Relaxed structures: MnFe2Co

A uniaxial stress strained MnFe2Co along [100]. Positive strain is tensile. Indices refer to the conventional cell of the ordered crystal (Pmmm). On the tetragonal axes of the simpler crystal in which Mn and Fe aren't told apart, [100] is of the type <001>. The atoms and the rest of the lattice relaxed, so that the only stress is the imposed one.

MnFe2Co (Pmmm), -0.75% uniaxial strain along [100], spin-polarized, relaxed in PBE (VASP):
{"group": "Pmmm", "cell": {"a": 2.794, "b": 4.026, "c": 4.037}, "sites": [["Co", "1a", 0, 0, 0], ["Fe", "1d", 0.5, 0, 0.5], ["Fe", "1g", 0, 0.5, 0.5], ["Mn", "1f", 0.5, 0.5, 0]]}

MnFe2Co (Pmmm), -1.5% uniaxial strain along [100], spin-polarized, relaxed in PBE (VASP):
{"group": "Pmmm", "cell": {"a": 2.773, "b": 4.038, "c": 4.048}, "sites": [["Co", "1a", 0, 0, 0], ["Fe", "1d", 0.5, 0, 0.5], ["Fe", "1g", 0, 0.5, 0.5], ["Mn", "1f", 0.5, 0.5, 0]]}

MnFe2Co (Pmmm), -2.25% uniaxial strain along [100], spin-polarized, relaxed in PBE (VASP):
{"group": "Pmmm", "cell": {"a": 2.752, "b": 4.05, "c": 4.058}, "sites": [["Co", "1a", 0, 0, 0], ["Fe", "1d", 0.5, 0, 0.5], ["Fe", "1g", 0, 0.5, 0.5], ["Mn", "1f", 0.5, 0.5, 0]]}

MnFe2Co (Pmmm), -2.25% uniaxial strain along [100], other dimensions held, spin-polarized, relaxed in PBE (VASP):
{"group": "Pmmm", "cell": {"a": 2.752, "b": 4.014, "c": 4.028}, "sites": [["Co", "1a", 0, 0, 0], ["Fe", "1d", 0.5, 0, 0.5], ["Fe", "1g", 0, 0.5, 0.5], ["Mn", "1f", 0.5, 0.5, 0]]}
